Relaxed structures: Ni2CuSe6

A uniaxial stress strained Ni2CuSe6 along [010]. Positive strain is tensile. Indices refer to the conventional cell of the ordered crystal (C2/m). On the hexagonal axes of the simpler crystal in which Ni and Cu aren't told apart, [010] is of the type <11-20>. The atoms and the rest of the lattice relaxed, so that the only stress is the imposed one.

Ni2CuSe6 (C2/m), relaxed in r2SCAN (doubtful: it relaxed to a cell whose proportions differ from the given one's by over 8%):
{"group": "C2/m", "cell": {"a": 11.111, "b": 3.532, "c": 8.799, "beta": 98.7}, "sites": [["Cu", "2a", 0, 0, 0], ["Ni", "4i", 0.1703, 0.5, 0.337], ["Se", "4i", 0.0349, 0.5, 0.8196], ["Se", "4i", 0.1317, 0, 0.5034], ["Se", "4i", 0.2131, 0, 0.1733]]}

Ni2CuSe6 (C2/m), -2% uniaxial strain along [010], relaxed in PBEsol:
{"group": "C2/m", "cell": {"a": 11.063, "b": 3.496, "c": 8.076, "beta": 94.02}, "sites": [["Cu", "2a", 0, 0, 0], ["Ni", "4i", 0.1684, 0.5, 0.3366], ["Se", "4i", 0.0331, 0.5, 0.7991], ["Se", "4i", 0.133, 0, 0.5246], ["Se", "4i", 0.2078, 0, 0.1537]]}

Ni2CuSe6 (C2/m), -2% uniaxial strain along [010], relaxed in r2SCAN (doubtful: it relaxed to a cell whose proportions differ from the given one's by over 8%):
{"group": "C2/m", "cell": {"a": 11.118, "b": 3.461, "c": 8.932, "beta": 99.14}, "sites": [["Cu", "2a", 0, 0, 0], ["Ni", "4i", 0.1705, 0.5, 0.3369], ["Se", "4i", 0.0352, 0.5, 0.8197], ["Se", "4i", 0.1315, 0, 0.5028], ["Se", "4i", 0.2134, 0, 0.1734]]}

Ni2CuSe6 (C2/m), -1% uniaxial strain along [010], relaxed in PBEsol:
{"group": "C2/m", "cell": {"a": 11.078, "b": 3.531, "c": 8.001, "beta": 93.77}, "sites": [["Cu", "2a", 0, 0, 0], ["Ni", "4i", 0.1685, 0.5, 0.3363], ["Se", "4i", 0.0325, 0.5, 0.7983], ["Se", "4i", 0.1336, 0, 0.5254], ["Se", "4i", 0.2074, 0, 0.1526]]}

Ni2CuSe6 (C2/m), -1% uniaxial strain along [010], relaxed in r2SCAN (doubtful: it relaxed to a cell whose proportions differ from the given one's by over 8%):
{"group": "C2/m", "cell": {"a": 11.113, "b": 3.496, "c": 8.871, "beta": 98.94}, "sites": [["Cu", "2a", 0, 0, 0], ["Ni", "4i", 0.1704, 0.5, 0.337], ["Se", "4i", 0.035, 0.5, 0.8199], ["Se", "4i", 0.1316, 0, 0.5029], ["Se", "4i", 0.2134, 0, 0.1736]]}

Ni2CuSe6 (C2/m), +1% uniaxial strain along [010], relaxed in PBEsol (doubtful: the k-mesh, or the interpolation on it, may be too coarse):
{"group": "C2/m", "cell": {"a": 11.187, "b": 3.603, "c": 7.784, "beta": 93.17}, "sites": [["Cu", "2a", 0, 0, 0], ["Ni", "4i", 0.1681, 0.5, 0.3352], ["Se", "4i", 0.03, 0.5, 0.7926], ["Se", "4i", 0.1367, 0, 0.5305], ["Se", "4i", 0.2036, 0, 0.1459]]}

Ni2CuSe6 (C2/m), +1% uniaxial strain along [010], relaxed in r2SCAN (doubtful: it relaxed to a cell whose proportions differ from the given one's by over 8%):
{"group": "C2/m", "cell": {"a": 11.109, "b": 3.567, "c": 8.72, "beta": 98.41}, "sites": [["Cu", "2a", 0, 0, 0], ["Ni", "4i", 0.17, 0.5, 0.3371], ["Se", "4i", 0.0349, 0.5, 0.8192], ["Se", "4i", 0.1318, 0, 0.5042], ["Se", "4i", 0.2126, 0, 0.1729]]}

Ni2CuSe6 (C2/m), +2% uniaxial strain along [010], relaxed in PBEsol (doubtful: the k-mesh, or the interpolation on it, may be too coarse):
{"group": "C2/m", "cell": {"a": 11.186, "b": 3.638, "c": 7.729, "beta": 92.93}, "sites": [["Cu", "2a", 0, 0, 0], ["Ni", "4i", 0.1679, 0.5, 0.3351], ["Se", "4i", 0.0299, 0.5, 0.7918], ["Se", "4i", 0.1371, 0, 0.5313], ["Se", "4i", 0.2029, 0, 0.1451]]}

Ni2CuSe6 (C2/m), +2% uniaxial strain along [010], other dimensions held, relaxed in PBEsol:
{"group": "C2/m", "cell": {"a": 11.099, "b": 3.638, "c": 7.923, "beta": 93.57}, "sites": [["Cu", "2a", 0, 0, 0], ["Ni", "4i", 0.1683, 0.5, 0.3365], ["Se", "4i", 0.0318, 0.5, 0.7994], ["Se", "4i", 0.1344, 0, 0.5247], ["Se", "4i", 0.2064, 0, 0.1543]]}

Ni2CuSe6 (C2/m), +2% uniaxial strain along [010], other dimensions held, relaxed in r2SCAN (doubtful: it relaxed to a cell whose proportions differ from the given one's by over 8%):
{"group": "C2/m", "cell": {"a": 11.111, "b": 3.602, "c": 8.8, "beta": 98.71}, "sites": [["Cu", "2a", 0, 0, 0], ["Ni", "4i", 0.1708, 0.5, 0.337], ["Se", "4i", 0.0339, 0.5, 0.8216], ["Se", "4i", 0.1319, 0, 0.5012], ["Se", "4i", 0.2143, 0, 0.1756]]}
